Crystal record: TiSn3S2Se6 (Cm)

The starting structure is that of SnSe2 (P-3m1), with 1/4 of the Se replaced by S and 1/4 of the Sn replaced by Ti in one ordered arrangement.

Structure relaxed by HSE06+D3 in the program VASP. Also run on that structure: r2SCAN+rVV10+SOC (our DFT code) and MS-B86bl (VASP). Relaxed separately: r2SCAN+D3(BJ) (our DFT code).

Computing times, on virtual CPUs of a shared AMD EPYC server
Method | k-points | One run
HSE06+D3 (VASP) | 3×3×3 | not given
r2SCAN+D3(BJ) (our DFT code) | 9×9×9 | 2.6 min on 12 CPUs
MS-B86bl (VASP) | 9×9×9 | not given
r2SCAN+rVV10+SOC (our DFT code) | 9×9×9 | 8.1 min on 16 CPUs
One run is the wall time to compute the 12-atom cell from scratch, at fixed geometry with those k-points, plus any analysis of its bands, orbitals and charges, which differs between methods. Semilocal runs correct the energies, forces and stresses of HSE06+D3 (VASP) for a coarse k-mesh, and a single run's time leaves them out.

The formation energy's elemental references include the S8 molecule. HSE06+D3 (VASP): In tests on layered crystals, this functional mostly had a layer's own lattice within 1%, but put the layers 2 to 3% too far apart. MS-B86bl is a meta-GGA “made simple”, meant for molecules on metals. MS-B86bl typically makes a semiconductor's gap 0.8 eV too narrow. The HSE06+D3 k-mesh is coarse, which can put its gap about 0.1 eV off.

data_TiSn3S2Se6
_symmetry_space_group_name_H-M 'Cm'
_symmetry_Int_Tables_number 8
_cell_length_a 14.213
_cell_length_b 3.71
_cell_length_c 12.925
_cell_angle_alpha 90
_cell_angle_beta 118.27
_cell_angle_gamma 90
loop_
_atom_site_label
_atom_site_fract_x
_atom_site_fract_y
_atom_site_fract_z
S1 0.8871 0 0.1014
S2 0.6059 0 0.1283
Ti1 0.998 0 0.0047
Se1 0.1247 0 0.9101
Se2 0.3733 0 0.3464
Se3 0.1258 0 0.392
Se4 0.8768 0 0.6061
Se5 0.627 0 0.6487
Se6 0.3786 0 0.8634
Sn1 0.4991 0 0.2429
Sn2 0.0002 0 0.4987
Sn3 0.5036 0 0.7574

Property | Method and value
Band gap (eV) | HSE06+D3 gives 0.78, r2SCAN+D3(BJ) gives 0.27, r2SCAN+rVV10+SOC gives 0.26, MS-B86bl gives 0.27
Formation energy (eV/atom) | r2SCAN+D3(BJ) gives −0.669
Volume per atom (Å³) | HSE06+D3 gives 25.01, r2SCAN+D3(BJ) gives 24.65

LDA in the program VASP disagrees on the band gap, giving 0.00 eV. rVV10 in our DFT code disagrees on the band gap, giving 0.00 eV.